Ca2RuPbO6 (P4/mmm)

Ca2RuPbO6 was built from Ba2TaPbO6 (P4/mmm; itself made from BaTaO3 by substitution) by replacing Ta by Ru, then replacing Ba by Ca.

How was it computed?
PBEsol: plane-wave DFT (VASP), gave the structure
MACE-MPA-0: machine-learned potential, relaxed for itself

Computing times, on virtual CPUs of a shared server
Method | k-points | One run
PBEsol (VASP) | 8×8×4 | 5.7 min on 2 CPUs
MACE-MPA-0 | n/a | under 1 s on 1 CPU
One run is the wall time to compute the 10-atom cell from scratch, at fixed geometry with those k-points, plus any analysis of its bands, orbitals and charges, which differs between methods.

A machine-learned potential finds that this structure, once disturbed, distorts and gains at least 244 meV per atom. The density of states is a broadened average over interpolated bands, and can be 20% or more from the value at the Fermi level itself. PBEsol often misses the gap of magnetic compounds like this one. Bulk Ca2RuPbO6 was computed with parallel spins. At its relaxed geometry under PBEsol, one antiparallel start ends about 20 meV per magnetic atom higher, and no other order was tried.

What does the calculation predict?
Formation energy (eV/atom): PBEsol gives −1.609, MACE-MPA-0 gives −1.660
Spin moment per atom (μB): PBEsol gives 0.23
Volume per atom (Å³): PBEsol gives 13.36, MACE-MPA-0 gives 13.82
Density of states at E_F (states/eV per atom): PBEsol gives 0.33

It has no band gap in PBEsol, and the states at the Fermi level are mainly Ru d and O p.

What is known of its stability?
At 0 K, MACE-MPA-0 finds it unstable, with imaginary vibration at the zone centre (down to 189i cm⁻¹).

Where are the atoms?
The crystal is tetragonal (P4/mmm). Its primitive cell in extended XYZ format, in Å:
10
Lattice="4.036 0 0 0 0 -4.036 0 8.1991 0" pbc="T T T"
O 2.018 6.018 -2.018
O 0 0 -2.018
O 2.018 0 0
O 2.018 2.181 -2.018
O 0 4.1 -2.018
O 2.018 4.1 0
Ca 0 5.942 0
Ca 0 2.257 0
Ru 2.018 4.1 -2.018
Pb 2.018 0 -2.018